Computed properties of BaMgTeSe (Pm)

BaMgTeSe was built from BaSrTe2 (R3m) by replacing Sr by Mg, then replacing 50% of the Te by Se in an ordered pattern.

Method
r2SCAN: meta-GGA DFT (our DFT code), gave the structure
HSE06: hybrid DFT (our DFT code), at the r2SCAN geometry
PBEsol: plane-wave DFT (our DFT code), relaxed for itself

Computing times, on virtual CPUs of a shared AMD EPYC server
Method | k-points | One run
r2SCAN (our DFT code) | 6×3×3 | 85 s on 1 CPU
PBEsol (our DFT code) | 6×3×3 | 42 s on 1 CPU
r2SCAN+D4 (our DFT code) | 6×3×3 | 96 s on 1 CPU
TASK (GPAW) | 6×3×3 | not given
HSE06 (our DFT code) | 3×2×2 | 68 s on 1 CPU
DSH (our DFT code) | 3×2×2 | 96 s on 1 CPU
One run is the wall time to compute the 8-atom cell from scratch, at fixed geometry with those k-points, plus any analysis of its bands, orbitals and charges, which differs between methods. One run of DSH (our DFT code) leaves out the run for its permittivity.

Spin-orbit coupling is left out of the properties listed below, though the crystal holds Te.

Properties
Property | r2SCAN | HSE06 | PBEsol
Band gap (eV) | 2.05 | 2.40 | 1.48
Formation energy (eV/atom) | −1.588 | n/a | −1.365
Volume per atom (Å³) | 31.44 | n/a | 29.85
Mean static permittivity | 15.4 | n/a | 20.9
Bulk modulus (GPa) | n/a | n/a | 42
Harmonic-mean hole mass (m_e) | 0.40 | n/a | 0.30

In r2SCAN the valence edge is mainly Te p and Se p. TASK in the program GPAW disagrees on the band gap, giving 3.07 eV. Local-orbital PBEsol in the program CP2K has no result, as it failed a test of convergence.

Stability
At 0 K, r2SCAN finds no imaginary vibration at the zone centre. Its r2SCAN energy of mixing from BaMgTe2 and BaMgSe2 in the R3m structure is +25 meV/atom.

Structure
The crystal is monoclinic (Pm). Its primitive cell in extended XYZ format, in Å:
8
Lattice="-2.1409 -3.7081 0 -6.7423 3.8927 -0.1823 2.0908 -1.2071 -7.4882" pbc="T T T"
Mg -4.859 0.333 -4.174
Mg -0.133 0.077 -3.72
Se -0.144 -2.389 -5.325
Se -2.004 -1.315 -2.132
Te -2.339 1.351 -5.389
Te -4.517 2.608 -2.389
Ba -4.641 2.68 -7.604
Ba -4.254 -0.016 -0.188